Relaxed structures: TaAg3

A uniaxial stress strained TaAg3 along [111]. Positive strain is tensile. The atoms and the rest of the lattice relaxed, so that the only stress is the imposed one.

TaAg3 (Pm-3m), -3% uniaxial strain along [111], relaxed in PBE (GPAW):
{"group": "R-3m", "cell": {"a": 5.955, "c": 6.995}, "sites": [["Ag", "9d", 0, 0.5, 0.5], ["Ta", "3b", 0, 0, 0.5]]}

TaAg3 (Pm-3m), -1.5% uniaxial strain along [111], relaxed in PBE (GPAW):
{"group": "R-3m", "cell": {"a": 5.921, "c": 7.103}, "sites": [["Ag", "9d", 0, 0.5, 0.5], ["Ta", "3b", 0, 0, 0.5]]}

TaAg3 (Pm-3m), +1.5% uniaxial strain along [111], relaxed in PBE (GPAW):
{"group": "R-3m", "cell": {"a": 5.859, "c": 7.32}, "sites": [["Ag", "9d", 0, 0.5, 0.5], ["Ta", "3b", 0, 0, 0.5]]}

TaAg3 (Pm-3m), +3% uniaxial strain along [111], relaxed in PBE (GPAW):
{"group": "R-3m", "cell": {"a": 5.833, "c": 7.428}, "sites": [["Ag", "9d", 0, 0.5, 0.5], ["Ta", "3b", 0, 0, 0.5]]}

TaAg3 (Pm-3m), +3% uniaxial strain along [111], other dimensions held, relaxed in PBE (GPAW):
{"group": "R-3m", "cell": {"a": 5.888, "c": 7.428}, "sites": [["Ag", "9d", 0, 0.5, 0.5], ["Ta", "3b", 0, 0, 0.5]]}
